Crystal record: La2FeAlSe6 (Fm-3m)

La2FeAlSe6 was modelled from La2FeAlO6 (Fm-3m; itself made from LaAlO3 by substitution) by replacing O by Se.

Method
We optimised the atoms and lattice with plane-wave PBEsol in VASP, keeping the symmetry. We then ran r2SCAN+rVV10 (VASP) on the result.

Computing times, on virtual CPUs of a shared Intel Xeon server
Method | k-points | One run
PBEsol (VASP) | 6×6×6 | 4.5 min on 2 CPUs
r2SCAN+rVV10 (VASP) | 6×6×6 | 27 min on 1 CPU
One run is the wall time to compute the 10-atom cell from scratch, at fixed geometry with those k-points, plus any analysis of its bands, orbitals and charges, which differs between methods.

A machine-learned potential finds that this structure, once disturbed, distorts and gains at least 197 meV per atom. The density of states is a broadened average over interpolated bands, and can be 20% or more from the value at the Fermi level itself. The spins were started parallel, and another order may lie lower.

Structure
The crystal is cubic (Fm-3m). Its primitive cell in fractional coordinates:
a, b, c = 6.804, 6.804, 6.804 Å; α, β, γ = 60°, 60°, 60°
Se 0.2461 0.7539 0.2461
Se 0.2461 0.2461 0.7539
Se 0.7539 0.2461 0.2461
Se 0.7539 0.2461 0.7539
Se 0.7539 0.7539 0.2461
Se 0.2461 0.7539 0.7539
Al 0.5 0.5 0.5
Fe 0 0 0
La 0.25 0.25 0.25
La 0.75 0.75 0.75

Properties
Property | Method and value
Formation energy (eV/atom) | PBEsol gives −0.985
Spin moment per atom (μB) | PBEsol gives 0.24, r2SCAN+rVV10 gives 0.42
Volume per atom (Å³) | PBEsol gives 22.27
Density of states at E_F (states/eV per atom) | PBEsol gives 0.65, r2SCAN+rVV10 gives 0.55

It has no band gap in PBEsol, and the states at the Fermi level are mainly Fe d and Se p.